Relaxed structures: SnGe

Films of SnGe with (11-20) faces were cut to different thicknesses. Hydrogen caps every broken bond. The in-plane lattice was held at the bulk's, and all atoms relaxed.

SnGe (R-3m), relaxed in PBE (GPAW):
{"group": "R-3m", "cell": {"a": 4.386, "c": 21.772}, "sites": [["Ge", "6c", 0, 0, 0.1831], ["Sn", "6c", 0, 0, 0.3064]]}

The (11-20) surface of SnGe (R-3m), 4.4 Å film, hydrogen-capped, relaxed in PBE (GPAW):
16
Lattice="7.6865 -0.003 0 -2.4997 7.1733 0 0 0 17.942" pbc="T T F"
H -0.619 2.148 6.436
H 5.806 5.022 6.436
H 3.361 1.969 6.729
H 1.825 5.202 6.729
Sn 0.104 1.408 7.83
Sn 5.083 5.763 7.83
Ge 2.596 2.333 8.05
Ge 2.591 4.837 8.05
Ge 3.841 1.25 9.892
Ge 1.346 5.92 9.892
Sn 6.333 2.176 10.112
Sn -1.146 4.994 10.112
H 3.075 1.615 11.213
H 2.112 5.555 11.213
H 7.056 1.436 11.506
H -1.869 5.735 11.506

The (11-20) surface of SnGe (R-3m), 6.6 Å film, hydrogen-capped, relaxed in PBE (GPAW):
20
Lattice="7.6865 -0.003 0 -2.4997 7.1733 0 0 0 20.1368" pbc="T T F"
H -0.54 2.187 6.367
H 5.727 4.983 6.367
H 3.433 1.981 6.824
H 1.754 5.189 6.824
Sn 0.122 1.405 7.77
Sn 5.065 5.765 7.77
Ge 2.616 2.32 8.125
Ge 2.571 4.85 8.125
Ge 3.817 1.292 10.068
Sn 6.36 2.177 10.068
Sn -1.173 4.993 10.068
Ge 1.37 5.879 10.068
Ge 2.616 2.32 12.011
Ge 2.571 4.85 12.011
Sn 0.122 1.405 12.367
Sn 5.065 5.765 12.367
H 3.433 1.981 13.313
H 1.754 5.189 13.313
H -0.54 2.187 13.77
H 5.727 4.983 13.77

The (11-20) surface of SnGe (R-3m), 8.8 Å film, hydrogen-capped, relaxed in PBE (GPAW):
24
Lattice="7.6865 -0.003 0 -2.4997 7.1733 0 0 0 22.3317" pbc="T T F"
H -0.487 2.198 6.305
H 5.674 4.972 6.305
H 3.467 1.982 6.908
H 1.72 5.188 6.908
Sn 0.121 1.405 7.727
Sn 5.065 5.765 7.727
Ge 2.604 2.319 8.183
Ge 2.582 4.851 8.183
Sn 6.345 2.182 10.015
Sn -1.158 4.988 10.015
Ge 3.796 1.303 10.146
Ge 1.391 5.867 10.146
Ge 2.641 2.28 12.185
Ge 2.546 4.89 12.185
Sn 0.092 1.402 12.317
Sn 5.095 5.769 12.317
Ge 3.832 1.265 14.149
Ge 1.355 5.906 14.149
Sn 6.315 2.179 14.604
Sn -1.128 4.992 14.604
H 2.97 1.602 15.424
H 2.217 5.569 15.424
H 6.924 1.385 16.027
H -1.737 5.785 16.027
